Magnetic moments of TaWCr3Fe (P-3m1)

The starting structure is that of TaWFe4 (P-3m1), with the Fe on one of its sites replaced by Cr.

Method
VASP relaxed the atoms and the lattice in PBE, with PBE PAW potentials (Cr_pv, Fe_pv, Ta_pv, W_sv), a 520 eV cutoff, Gaussian smearing of 0.1 eV and 6×3×3 k-points along the computed cell's own vectors. The spins are collinear and spin–orbit coupling is left out, so no moment has an orbital part. An atom's moment is the part within a sphere round it, so the atoms' moments needn't add up to the cell's. In a test, such moments on V to Ni lay typically 0.2 to 0.4 μB from measured ordered moments. In a test, a search of spin orders like the one below ended with antiparallel spins for three in four known antiferromagnets, and with parallel ones for seven in eight ferromagnets.

Computing times, on virtual CPUs of a shared Intel Xeon server
Method | k-points | Work | Runs | Total CPU time
PBE (VASP) | 6×3×3 | 1 cell of 24 atoms, relaxed | 9 | 13 h
A total includes any relaxation, mostly from another method's geometry, and further runs for band edges, spin states, other properties or references, whose cells and meshes can differ.

The PBE formation energy is against the pure elements, each relaxed by the same method, and has no fitted corrections. In a test on known compounds, such values lay typically 0.05 eV per atom from measured enthalpies, and over 0.18 in one case of ten. It doesn't show whether the crystal is stable against other compounds.

Results
Property | Method and value
Net spin moment of the 24-atom cell | PBE gives 0.00 μB
Formation energy | PBE gives −0.046 eV/atom
Volume | PBE gives 13.22 Å³ per atom

In PBE the state given has antiparallel spins that cancel, and no gap or one of under 0.1 eV. Its spins started with sizes of 3 μB on Fe. The cell was doubled to hold this order. The crystal was first relaxed from a start with parallel spins, and two other patterns of signs were then tried at that geometry. The lower lay 10 meV per atom of Fe below the first state, so it was relaxed in its turn and is the one given. The first had parallel spins, with a net moment of 4.03 μB for this cell. So small a difference leaves the true order open. The relaxation kept the symmetry of the atoms and their starting spins. Any distortions of under 0.02 Å were then averaged out.

Structure
The crystal is trigonal (P-3m1). Its 24-atom cell in fractional coordinates:
a, b, c = 4.784, 8.006, 8.286 Å; α, β, γ = 90°, 90°, 90°
Cr 0.256 0.7535 0.9147
Cr 0.5 0.7535 0.6707
Cr 0.744 0.7535 0.9147
Cr 0.244 0.2465 0.5853
Cr 0 0.2465 0.8293
Cr 0.756 0.2465 0.5853
Cr 0.756 0.7535 0.4147
Cr 0 0.7535 0.1707
Cr 0.244 0.7535 0.4147
Cr 0.744 0.2465 0.0853
Cr 0.5 0.2465 0.3293
Cr 0.256 0.2465 0.0853
Fe 0 0.5 0
Fe 0 0 0
Fe 0.5 0.5 0.5
Fe 0.5 0 0.5
Ta 0 0.5632 0.6667
Ta 0.5 0.4368 0.8333
Ta 0.5 0.5632 0.1667
Ta 0 0.4368 0.3333
W 0.5 0.0621 0.8333
W 0 0.9379 0.6667
W 0 0.0621 0.3333
W 0.5 0.9379 0.1667

Spin moments in μB, in the same order of atoms:
PBE: 0.14 −0.14 0.14 −0.14 0.14 −0.14 −0.14 0.14 −0.14 0.14 −0.14 0.14 0.96 1.04 −0.96 −1.04 0.02 −0.02 −0.02 0.02 0.01 −0.01 −0.01 0.01